Relaxed structures: Ga3AsSb2

Films of Ga3AsSb2 with (110) faces were cut to different thicknesses. Each has the bulk's composition, and bare surfaces. Indices refer to the conventional cell of the ordered crystal (Cmc21). On the hexagonal axes of the simpler crystal in which As and Sb aren't told apart, (110) is of the type {21-30}. The in-plane lattice was held at the bulk's, and all atoms relaxed.

Ga3AsSb2 (Cmc21), relaxed in PBEsol:
{"group": "Cmc2_1", "cell": {"a": 4.209, "b": 21.788, "c": 6.924}, "sites": [["As", "4a", 0, 0.1103, 0.624], ["Ga", "4a", 0, 0.1113, 0.9804], ["Ga", "4a", 0, 0.2167, 0.5096], ["Ga", "4a", 0, 0.4398, 0.0083], ["Sb", "4a", 0, 0.2228, 0.129], ["Sb", "4a", 0, 0.4446, 0.6241]]}

The (110) surface of Ga3AsSb2 (Cmc21), 4.1 Å film, relaxed in PBEsol:
12
Lattice="6.9245 0 0 0 11.0951 0 0 0 16.2209" pbc="T T F"
Sb 4.46 6.452 6.601
As 0.992 8.634 6.569
Sb 1.061 1.629 7.242
Ga 3.246 8.612 7.447
Ga 6.804 6.819 7.722
Ga 6.809 10.443 7.707
Ga 3.347 1.45 8.513
Ga 3.342 5.075 8.499
Ga 6.708 3.282 8.774
Sb 4.523 10.264 8.979
Sb 0.998 5.441 9.62
As 4.454 3.259 9.652

The (110) surface of Ga3AsSb2 (Cmc21), 8.3 Å film, relaxed in PBEsol:
24
Lattice="6.9245 0 0 0 11.0951 0 0 0 20.3533" pbc="T T F"
As 0.875 8.844 6.411
Sb 4.346 6.159 6.697
Ga 3.132 8.43 7.119
Ga 6.75 6.913 7.373
Sb 0.825 1.643 7.563
Ga 0.259 10.26 8.342
Sb 4.474 10.321 8.348
Ga 3.233 1.518 8.487
Ga 3.629 5.506 9.169
Sb 0.963 5.519 9.266
Ga 6.91 3.065 9.614
As 4.424 3.217 9.754
As 0.961 9.475 10.599
Ga 3.448 9.626 10.739
Sb 4.425 7.173 11.088
Ga 0.167 7.186 11.185
Ga 6.695 0.079 11.867
Sb 1.011 2.371 12.006
Ga 3.722 2.432 12.012
Sb 4.287 11.048 12.79
Ga 3.288 5.778 12.981
Ga 6.594 4.262 13.234
Sb 0.883 6.532 13.656
As 4.338 3.847 13.942

The (110) surface of Ga3AsSb2 (Cmc21), 12.4 Å film, relaxed in PBEsol:
36
Lattice="6.9245 0 0 0 11.0951 0 0 0 24.4857" pbc="T T F"
As 0.85 8.864 6.471
Sb 4.325 6.156 6.685
Ga 3.114 8.425 7.122
Ga 6.726 6.906 7.369
Sb 0.787 1.655 7.571
Sb 4.454 10.335 8.324
Ga 0.233 10.291 8.396
Ga 3.184 1.517 8.512
Ga 3.59 5.483 9.141
Sb 0.933 5.485 9.24
Ga 6.861 3.051 9.628
As 4.38 3.218 9.787
As 0.933 9.514 10.64
Ga 3.405 9.513 10.655
Sb 4.406 7.104 11.064
Ga 0.126 7.23 11.066
Sb 0.917 2.365 11.988
Ga 3.579 2.51 12.033
Sb 4.379 0.03 12.497
Ga 0.117 10.98 12.452
Ga 3.588 6.26 13.42
Sb 0.944 6.386 13.422
As 4.396 3.976 13.845
Ga 6.867 3.977 13.831
As 0.918 10.272 14.698
Ga 3.398 10.439 14.857
Sb 4.395 8.005 15.246
Ga 0.128 8.007 15.345
Ga 6.647 0.877 15.973
Ga 3.696 3.199 16.09
Sb 0.992 3.155 16.162
Sb 4.249 0.74 16.915
Ga 3.263 6.584 17.117
Ga 6.577 5.065 17.364
Sb 0.862 7.334 17.801
As 4.313 4.626 18.014
